LiPdMnF6 (P42nm)

The starting structure is that of LiZnRhF6 (P42nm), with Zn replaced by Mn, and Rh replaced by Pd.

VASP relaxed the atoms and the lattice in PBE+U, with PBE PAW potentials (Li_sv, F, Mn_pv, Pd), a 520 eV cutoff, Gaussian smearing of 0.05 eV, U = 3.9 eV on Mn d and 5×5×2 k-points along the computed cell's own vectors. r2SCAN was run once at that geometry, with no U, from the same starting spins. The spins are collinear and spin–orbit coupling is left out, so no moment has an orbital part. An atom's moment is the part within a sphere round it, so the atoms' moments needn't add up to the cell's. In a test, such moments on V to Ni lay typically 0.2 to 0.4 μB from measured ordered moments. In a test, a search of spin orders like the one below ended with antiparallel spins for three in four known antiferromagnets, and with parallel ones for seven in eight ferromagnets.

Computing times, on virtual CPUs of a shared Intel Xeon server
Method | k-points | Work | Runs | Total CPU time
PBE+U (VASP) | 5×5×2 | 1 cell of 18 atoms, relaxed | 3 | 30 min
r2SCAN (VASP) | 5×5×2 | 1 cell of 18 atoms, fixed geometry | 1 | 35 min
A total includes any relaxation, mostly from another method's geometry, and further runs for band edges, spin states, other properties or references, whose cells and meshes can differ.

The PBE+U formation energy is against the pure elements, each relaxed by the same method but with no U on Mn. It includes the fitted corrections of Wang et al. (2021) that the Materials Project uses: −0.462 eV for each F and −1.668 eV for each Mn. In a test on known compounds, such values lay typically 0.05 eV per atom from measured enthalpies, and over 0.18 in one case of ten. It doesn't show whether the crystal is stable against other compounds.

Property | Method and value
Net spin moment of the 18-atom cell | PBE+U gives 8.00 μB, r2SCAN gives 8.00 μB
Formation energy | PBE+U gives −2.421 eV/atom
Volume | PBE+U gives 12.53 Å³ per atom

In PBE+U the state given has antiparallel spins that don't cancel, and a gap at the computed k-points. Its spins started with sizes of 5 μB on Mn. The crystal was first relaxed from a start with parallel spins, and one other pattern of signs was then tried at that geometry. The first state is the one given. The other had antiparallel spins that cancel, and lay 7 meV per atom of Mn above it. So small a difference leaves the true order open. The relaxation kept the symmetry of the atoms and their starting spins. Any distortions of under 0.02 Å were then averaged out.

The crystal is tetragonal (P42nm). Its 18-atom cell in fractional coordinates:
a, b, c = 4.762, 4.762, 9.943 Å; α, β, γ = 90°, 90°, 90°
Li 0.5 0.5 0.5086
Li 0 0 0.0086
F 0.2006 0.7994 0.4989
F 0.7994 0.2006 0.4989
F 0.2994 0.2994 0.9989
F 0.7006 0.7006 0.9989
F 0.1955 0.8045 0.1669
F 0.8045 0.1955 0.1669
F 0.3045 0.3045 0.6669
F 0.6955 0.6955 0.6669
F 0.7921 0.2079 0.8319
F 0.2079 0.7921 0.8319
F 0.7079 0.7079 0.3319
F 0.2921 0.2921 0.3319
Mn 0.5 0.5 0.163
Mn 0 0 0.663
Pd 0.5 0.5 0.833
Pd 0 0 0.333

Spin moments in μB, in the same order of atoms:
PBE+U: 0.00 0.00 −0.06 −0.06 −0.06 −0.06 −0.06 −0.06 −0.06 −0.06 0.02 0.02 0.02 0.02 4.59 4.59 −0.54 −0.54
r2SCAN: 0.00 0.00 −0.04 −0.04 −0.04 −0.04 −0.05 −0.05 −0.05 −0.05 0.03 0.03 0.03 0.03 4.46 4.46 −0.52 −0.52